Relaxed structures: Zn5S3SeTe

Films of Zn5S3SeTe with (100) faces were cut to different thicknesses. Each has the bulk's composition, and bare surfaces. Indices refer to the conventional cell of the ordered crystal (Imm2). On the tetragonal axes of the simpler crystal in which S and Se aren't told apart, (100) is of the type {100}. The in-plane lattice was held at the bulk's, and all atoms relaxed.

Zn5S3SeTe (Imm2), relaxed in PBEsol (VASP):
{"group": "Imm2", "cell": {"a": 3.943, "b": 3.943, "c": 27.6}, "sites": [["S", "2a", 0, 0, 0.0406], ["S", "2a", 0, 0, 0.4483], ["S", "2a", 0, 0, 0.8561], ["Se", "2a", 0, 0, 0.2582], ["Te", "2a", 0, 0, 0.6468], ["Zn", "2b", 0, 0.5, 0.087], ["Zn", "2b", 0, 0.5, 0.3099], ["Zn", "2b", 0, 0.5, 0.4944], ["Zn", "2b", 0, 0.5, 0.7065], ["Zn", "2b", 0, 0.5, 0.9022]]}

The (100) surface of Zn5S3SeTe (Imm2), 3.9 Å film, relaxed in PBEsol (VASP):
20
Lattice="3.9432 0 0 0 27.5989 0 0 0 14.9716" pbc="T T F"
Te 0 22.984 5.802
Se 0 6.832 5.981
S 0 18.006 6.541
S 0 11.972 6.701
S 0 1.218 6.838
Zn 1.972 5.854 6.918
Zn 1.972 17.006 7.111
Zn 1.972 22.056 7.108
Zn 1.972 0.232 7.397
Zn 1.972 11.135 7.507
Zn 0 24.935 7.464
Zn 0 14.032 7.575
Zn 0 3.206 7.861
Zn 0 8.257 7.864
S 1.972 15.018 8.134
Zn 0 19.654 8.054
S 1.972 25.771 8.271
S 1.972 4.206 8.431
Se 1.972 20.631 8.991
Te 1.972 9.185 9.17

The (100) surface of Zn5S3SeTe (Imm2), 5.9 Å film, relaxed in PBEsol (VASP):
30
Lattice="3.9432 0 0 0 27.5989 0 0 0 16.9432" pbc="T T F"
Te 0 23.606 6.134
Se 0 6.646 6.324
S 0 1.309 6.45
S 0 12.623 6.437
S 0 17.799 6.452
Zn 1.972 0.283 6.939
Zn 1.972 5.482 6.937
Zn 1.972 11.562 6.856
Zn 1.972 16.771 6.934
Zn 1.972 22.231 6.888
Zn 0 2.471 8.472
S 1.972 3.788 8.472
Zn 0 7.828 8.472
Te 1.972 9.536 8.472
Zn 0 13.757 8.472
S 1.972 15.068 8.472
Zn 0 18.959 8.472
Se 1.972 20.437 8.472
Zn 0 24.841 8.472
S 1.972 26.174 8.472
Zn 1.972 0.283 10.004
Zn 1.972 5.482 10.007
Zn 1.972 16.771 10.01
Zn 1.972 11.562 10.087
Zn 1.972 22.231 10.056
S 0 1.309 10.494
S 0 12.623 10.507
S 0 17.799 10.491
Se 0 6.646 10.619
Te 0 23.606 10.809

The (100) surface of Zn5S3SeTe (Imm2), 7.9 Å film, relaxed in PBEsol (VASP):
40
Lattice="3.9432 0 0 0 27.5989 0 0 0 18.9149" pbc="T T F"
Se 0 6.472 6.051
S 0 12.795 6.199
Te 0 23.598 6.341
S 0 1.176 6.546
S 0 17.923 6.546
Zn 1.972 11.737 6.621
Zn 1.972 5.436 6.885
Zn 1.972 16.912 7.078
Zn 1.972 0.231 7.194
Zn 1.972 22.303 7.254
Zn 0 7.958 7.949
Te 1.972 9.629 8.099
Zn 0 13.846 8.248
Zn 0 2.538 8.394
S 1.972 3.836 8.492
S 1.972 15.121 8.482
Zn 0 19.07 8.531
Zn 0 24.903 8.595
Se 1.972 20.502 8.806
S 1.972 26.204 8.789
Se 0 6.703 10.109
S 0 12.405 10.126
Zn 1.972 11.104 10.32
S 0 1.322 10.433
Zn 1.972 5.271 10.383
S 0 17.635 10.423
Zn 1.972 16.337 10.52
Zn 1.972 0.046 10.667
Te 0 23.428 10.815
Zn 1.972 21.757 10.966
Zn 0 8.504 11.661
Zn 0 14.03 11.721
Zn 0 3.113 11.837
Zn 0 19.235 12.03
Zn 0 25.536 12.293
S 1.972 4.123 12.369
S 1.972 14.976 12.369
Te 1.972 9.798 12.574
S 1.972 26.594 12.715
Se 1.972 20.271 12.864
